Crystal record: V4Sb2O9 (Pbam)

The starting structure is that of Bi2Fe4O9 (Pbam), with Fe replaced by V, and Bi replaced by Sb.

VASP relaxed the atoms and the lattice in PBE+U, with PBE PAW potentials (O, V_pv, Sb), a 520 eV cutoff, Gaussian smearing of 0.05 eV, U = 3.25 eV on V d and 3×3×4 k-points along the computed cell's own vectors. r2SCAN was run once at that geometry, with no U, from the same starting spins. The spins are collinear and spin–orbit coupling is left out, so no moment has an orbital part. An atom's moment is the part within a sphere round it, so the atoms' moments needn't add up to the cell's. In a test, such moments on V to Ni lay typically 0.2 to 0.4 μB from measured ordered moments. In a test, a search of spin orders like the one below ended with antiparallel spins for three in four known antiferromagnets, and with parallel ones for seven in eight ferromagnets.

Computing times, on virtual CPUs of a shared server
Method | k-points | Work | Runs | Total CPU time
PBE+U (VASP) | 3×3×4 | 1 cell of 30 atoms, relaxed | 7 | 12 h
r2SCAN (VASP) | 3×3×4 | 1 cell of 30 atoms, fixed geometry | 1 | 2.1 h
A total includes any relaxation, mostly from another method's geometry, and further runs for band edges, spin states, other properties or references, whose cells and meshes can differ.

The PBE+U formation energy is against the pure elements, each relaxed by the same method but with no U on V. It includes the fitted corrections of Wang et al. (2021) that the Materials Project uses: −0.687 eV for each O and −1.700 eV for each V. In a test on known compounds, such values lay typically 0.05 eV per atom from measured enthalpies, and over 0.18 in one case of ten. It doesn't show whether the crystal is stable against other compounds.

The crystal is orthorhombic, Pbam (No. 55), with a = 8.198 Å, b = 8.468 Å, c = 6.135 Å. These and the sites are of the conventional cell, and the computed one has 30 atoms.

Element | Site | Position | Spin moment in PBE+U (μB) | Spin moment in r2SCAN (μB)
O | 2b | 0, 0, 1/2 | −0.04 | −0.04
O | 8i | 0.3528, 0.1964, 0.2388 | −0.02 | −0.02
O | 4h | 0.1238, 0.3965, 1/2 | −0.01 | −0.05
O | 4g | 0.1453, 0.4163, 0 | −0.01 | 0.00
V | 4f | 0, 1/2, 0.2535 | 1.91 | 1.92
V | 4h | 0.3502, 0.3339, 1/2 | 1.90 | 1.84
Sb | 4g | 0.1842, 0.1782, 0 | 0.02 | 0.03

Property | Method and value
Net spin moment of the 30-atom cell | PBE+U gives 16.00 μB, r2SCAN gives 16.00 μB
Formation energy | PBE+U gives −2.240 eV/atom
Volume | PBE+U gives 14.20 Å³ per atom

In PBE+U the state given has parallel spins, and a gap at the computed k-points. Its spins started with sizes of 3 μB on V. The crystal was first relaxed from a start with parallel spins, and two other patterns of signs were then tried at that geometry. The first state is the one given. The nearest other had antiparallel spins that don't cancel, with a net moment of 12.00 μB for this cell, and lay 2 meV per atom of V above it. So small a difference leaves the true order open. The relaxation kept the symmetry of the atoms and their starting spins. Any distortions of under 0.02 Å were then averaged out.